Relaxed structures: Sn3Se2Te

Films of Sn3Se2Te with (100) faces were cut to different thicknesses. Each has the bulk's composition, and bare surfaces. Indices refer to the conventional cell of the ordered crystal (Immm). On the cubic axes of the simpler crystal in which Se and Te aren't told apart, (100) is of the type {110}. The in-plane lattice was held at the bulk's, and all atoms relaxed.

Sn3Se2Te (Immm), relaxed in r2SCAN (VASP):
{"group": "Immm", "cell": {"a": 4.335, "b": 6.157, "c": 13.0}, "sites": [["Se", "4j", 0, 0.5, 0.337], ["Sn", "2a", 0, 0, 0], ["Sn", "4i", 0, 0, 0.3235], ["Te", "2d", 0, 0.5, 0]]}

The (100) surface of Sn3Se2Te (Immm), 4.4 Å film, relaxed in r2SCAN (VASP):
12
Lattice="12.9985 0 0 0 6.1569 0 0 0 15.1777" pbc="T T F"
Te 6.499 0 6.505
Se 2.167 0 6.737
Se 10.831 0 6.737
Sn 2.232 3.078 6.677
Sn 6.499 3.078 6.691
Sn 10.766 3.078 6.677
Se 4.332 3.078 8.44
Se 8.667 3.078 8.44
Sn 0 0 8.486
Sn 4.267 0 8.501
Sn 8.732 0 8.501
Te 0 3.078 8.673

The (100) surface of Sn3Se2Te (Immm), 4.4 Å film, relaxed in PBE (GPAW):
12
Lattice="13.0644 0 0 0 6.1858 0 0 0 15.1777" pbc="T T F"
Te 6.532 0 6.429
Se 2.178 0 6.66
Se 10.886 0 6.66
Sn 2.237 3.093 6.73
Sn 6.532 3.093 6.745
Sn 10.827 3.093 6.73
Sn 0 0 8.433
Sn 4.295 0 8.448
Sn 8.77 0 8.448
Se 4.354 3.093 8.518
Se 8.71 3.093 8.518
Te 0 3.093 8.749

The (100) surface of Sn3Se2Te (Immm), 6.5 Å film, relaxed in r2SCAN (VASP):
18
Lattice="12.9985 0 0 0 6.1569 0 0 0 17.3553" pbc="T T F"
Te 6.499 0 6.495
Sn 2.292 3.078 6.623
Sn 6.499 3.078 6.626
Sn 10.707 3.078 6.623
Se 2.159 0 6.684
Se 10.84 0 6.684
Sn 0 0 8.678
Sn 4.184 0 8.678
Sn 8.814 0 8.678
Te 0 3.078 8.678
Se 4.29 3.078 8.678
Se 8.708 3.078 8.678
Se 2.159 0 10.671
Se 10.84 0 10.671
Sn 2.292 3.078 10.732
Sn 6.499 3.078 10.729
Sn 10.707 3.078 10.732
Te 6.499 0 10.861

The (100) surface of Sn3Se2Te (Immm), 6.5 Å film, relaxed in PBE (GPAW):
18
Lattice="13.0644 0 0 0 6.1858 0 0 0 17.3553" pbc="T T F"
Te 6.532 0 6.467
Sn 2.306 3.093 6.612
Sn 6.532 3.093 6.604
Sn 10.758 3.093 6.612
Se 2.206 0 6.652
Se 10.858 0 6.652
Sn 0 0 8.678
Sn 4.226 0 8.678
Sn 8.838 0 8.678
Te 0 3.093 8.678
Se 4.349 3.093 8.678
Se 8.716 3.093 8.678
Se 2.206 0 10.703
Se 10.858 0 10.703
Sn 2.306 3.093 10.744
Sn 10.758 3.093 10.744
Sn 6.532 3.093 10.751
Te 6.532 0 10.888

The (100) surface of Sn3Se2Te (Immm), 8.7 Å film, relaxed in r2SCAN (VASP):
24
Lattice="12.9985 0 0 0 6.1569 0 0 0 19.533" pbc="T T F"
Te 6.499 0 6.356
Se 2.142 0 6.531
Se 10.856 0 6.531
Sn 2.276 3.078 6.549
Sn 10.723 3.078 6.549
Sn 6.499 3.078 6.639
Sn 0 0 8.305
Sn 4.237 0 8.347
Sn 8.762 0 8.347
Se 4.321 3.078 8.413
Se 8.677 3.078 8.413
Te 0 3.078 8.504
Te 6.499 0 11.029
Se 2.178 0 11.12
Se 10.821 0 11.12
Sn 2.263 3.078 11.186
Sn 6.499 3.078 11.228
Sn 10.736 3.078 11.186
Sn 0 0 12.894
Sn 4.224 0 12.984
Sn 8.775 0 12.984
Se 4.357 3.078 13.002
Se 8.642 3.078 13.002
Te 0 3.078 13.177

The (100) surface of Sn3Se2Te (Immm), 8.7 Å film, relaxed in PBE (GPAW):
24
Lattice="13.0644 0 0 0 6.1858 0 0 0 19.533" pbc="T T F"
Te 6.532 0 6.325
Se 2.155 0 6.478
Se 10.909 0 6.478
Sn 2.28 3.093 6.582
Sn 10.784 3.093 6.582
Sn 6.532 3.093 6.679
Sn 0 0 8.28
Sn 4.256 0 8.336
Sn 8.809 0 8.336
Se 4.338 3.093 8.474
Se 8.726 3.093 8.474
Te 0 3.093 8.557
Te 6.532 0 10.976
Se 2.194 0 11.059
Se 10.87 0 11.059
Sn 2.277 3.093 11.197
Sn 10.788 3.093 11.197
Sn 6.532 3.093 11.253
Sn 0 0 12.854
Sn 4.252 0 12.951
Sn 8.813 0 12.951
Se 4.377 3.093 13.055
Se 8.687 3.093 13.055
Te 0 3.093 13.208
